Relaxed structures: GaN

Biaxial strain was applied to GaN in the (0001) plane. Positive strain is tensile. The atoms and the rest of the lattice relaxed, so that the only stress is the imposed one.

GaN (P63mc), relaxed in RPBE+D3 (GPAW):
{"group": "P6_3mc", "cell": {"a": 3.248, "c": 5.294}, "sites": [["Ga", "2b", "1/3", "2/3", 0.5007], ["N", "2b", "1/3", "2/3", 0.1243]]}

GaN (P63mc), +1% biaxial strain in the (0001) plane, relaxed in RPBE+D3 (GPAW):
{"group": "P6_3mc", "cell": {"a": 3.28, "c": 5.266}, "sites": [["Ga", "2b", "1/3", "2/3", 0.502], ["N", "2b", "1/3", "2/3", 0.123]]}

GaN (P63mc), +2% biaxial strain in the (0001) plane, relaxed in RPBE+D3 (GPAW):
{"group": "P6_3mc", "cell": {"a": 3.313, "c": 5.238}, "sites": [["Ga", "2b", "1/3", "2/3", 0.5033], ["N", "2b", "1/3", "2/3", 0.1217]]}

GaN (P63mc), +3% biaxial strain in the (0001) plane, relaxed in RPBE+D3 (GPAW):
{"group": "P6_3mc", "cell": {"a": 3.345, "c": 5.211}, "sites": [["Ga", "2b", "1/3", "2/3", 0.5045], ["N", "2b", "1/3", "2/3", 0.1205]]}

GaN (P63mc), +3% biaxial strain in the (0001) plane, other dimensions held, relaxed in RPBE+D3 (GPAW):
{"group": "P6_3mc", "cell": {"a": 3.345, "c": 5.294}, "sites": [["Ga", "2b", "1/3", "2/3", 0.503], ["N", "2b", "1/3", "2/3", 0.122]]}
